Relaxed structures: NiAg3Cu4

In NiAg3Cu4, every Ni atom was replaced by Al, Co, Rh or Pt. Each began in the structure of NiAg3Cu4, and the atoms and the lattice relaxed within its symmetry.

AlAg3Cu4 (Pmm2), held on the lattice of NiAg3Cu4, relaxed in PBEsol (VASP):
{"group": "Pmm2", "cell": {"a": 3.727, "b": 3.779, "c": 7.519}, "sites": [["Ag", "1b", 0, 0.5, 0.2393], ["Ag", "1c", 0.5, 0, 0.7599], ["Ag", "1d", 0.5, 0.5, 0.5034], ["Al", "1c", 0.5, 0, 0.2384], ["Cu", "1a", 0, 0, 0.5024], ["Cu", "1a", 0, 0, 0.9981], ["Cu", "1b", 0, 0.5, 0.7626], ["Cu", "1d", 0.5, 0.5, 0.9961]]}
